Computed properties of In4PAs2Sb (I-42m)

The starting structure is that of In2PAs (P-4m2), with 1/2 of the P replaced by Sb in one ordered arrangement.

Structure relaxed by PBEsol in the program VASP. Relaxed separately: the machine-learned potential PET-OMAD-S and r2SCAN (GPAW).

Computing times, on virtual CPUs of a shared server
Method | k-points | One run
PBEsol (VASP) | 6×6×6 | not given
r2SCAN (GPAW) | 6×6×6 | 7.8 min on 8 CPUs
PET-OMAD-S | n/a | under 1 s on 1 CPU
One run is the wall time to compute the 8-atom cell from scratch, at fixed geometry with those k-points, plus any analysis of its bands, orbitals and charges, which differs between methods.

The formation energy's elemental references include orthorhombic P. The hardness isn't simulated, but is estimated as 0.151 times the shear modulus, by Teter's empirical rule. In tests on known covalent crystals, that was typically within 20% of the measured hardness, and at times 50% off. It leaves out the hardening of real samples by alloying, dopants and other defects.

Band gap (eV): PBEsol gives 0.00, r2SCAN gives 0.23
Formation energy (eV/atom): PBEsol gives −0.155, PET-OMAD-S gives −0.157
Volume per atom (Å³): PBEsol gives 28.95, PET-OMAD-S gives 28.92, r2SCAN gives 29.13
Bulk modulus (GPa): PBEsol gives 54, PET-OMAD-S gives 54
Vickers hardness estimate (GPa): PBEsol gives 3.9, PET-OMAD-S gives 3.8

It has no band gap in PBEsol.

At 0 K, PBEsol finds no imaginary vibration at the zone centre.

The crystal is tetragonal (I-42m). Its primitive cell in POSCAR format:
In4PAs2Sb
1.0
-3.0761 3.0761 6.1199
3.0761 -3.0761 6.1199
3.0761 3.0761 -6.1199
P As In Sb
1 2 4 1
Direct
0.5 0.5 0
0.75 0.25 0.5
0.25 0.75 0.5
0.8603 0.3936 0
0.1397 0.1397 0.5333
0.3936 0.8603 0
0.6064 0.6064 0.4667
0 0 0